Crystal record: In4Sn4SbAs3 (P-43m)

In4Sn4SbAs3 was modelled from InSnBi (F-43m) by replacing 25% of the Bi by Sb in an ordered pattern, then replacing Bi by As.

VASP relaxed the cell in r2SCAN, with PBE PAW potentials (As, In_d, Sn_d, Sb), a 450 eV cutoff, Gaussian smearing of 0.1 eV. A copy was also relaxed with PBEsol (Quantum ESPRESSO), the machine-learned potential PET-OMAD-S and AM05 (VASP).

Computing times, on virtual CPUs of a shared Intel Xeon server
Method | k-points | One run
r2SCAN (VASP) | 4×4×4 | not given
r2SCAN (GPAW) | 4×4×4 | 12 min on 8 CPUs
PBEsol (Quantum ESPRESSO) | 4×4×4 | not given
AM05 (VASP) | 4×4×4 | not given
r2SCAN+rVV10 (VASP) | 4×4×4 | not given
HSE06 (VASP) | 6×6×6 | not given
PET-OMAD-S | n/a | under 1 s on 1 CPU
One run is the wall time to compute the 12-atom cell from scratch, at fixed geometry with those k-points, plus any analysis of its bands, orbitals and charges, which differs between methods. HSE06 (VASP) takes its exact exchange from every second k-point along each axis.

A machine-learned potential finds that this structure, once disturbed, distorts and gains at least 221 meV per atom. The density of states is a broadened average over interpolated bands, and can be 20% or more from the value at the Fermi level itself.

The crystal is cubic (P-43m). Its primitive cell in fractional coordinates:
a, b, c = 7.076, 7.076, 7.076 Å; α, β, γ = 90°, 90°, 90°
In 0 0 0
In 0 0.5 0.5
In 0.5 0 0.5
In 0.5 0.5 0
Sn 0.7594 0.7594 0.7594
Sn 0.7594 0.2406 0.2406
Sn 0.2406 0.7594 0.2406
Sn 0.2406 0.2406 0.7594
Sb 0.5 0.5 0.5
As 0.5 0 0
As 0 0.5 0
As 0 0 0.5

Property | r2SCAN | PBEsol | PET-OMAD-S | AM05
Formation energy (eV/atom) | 0.235 | 0.184 | 0.221 | 0.188
Volume per atom (Å³) | 29.52 | 28.67 | 28.67 | 28.79
Density of states within 0.4 eV of E_F (states/eV per atom) | 0.33 | 0.33 | n/a | 0.34

It has no band gap in r2SCAN. It has none in HSE06 either. With 6×6×6 k-points in place of 4×4×4, r2SCAN gives a density of states within 0.4 eV of E_F of 0.41 states/eV per atom. BEEF-vdW in the program VASP disagrees on the volume per atom, giving 31.64 Å³.

At 0 K, PET-OMAD-S finds it unstable, with imaginary vibration at the zone centre (down to 67i cm⁻¹). In r2SCAN it is unstable against its elements.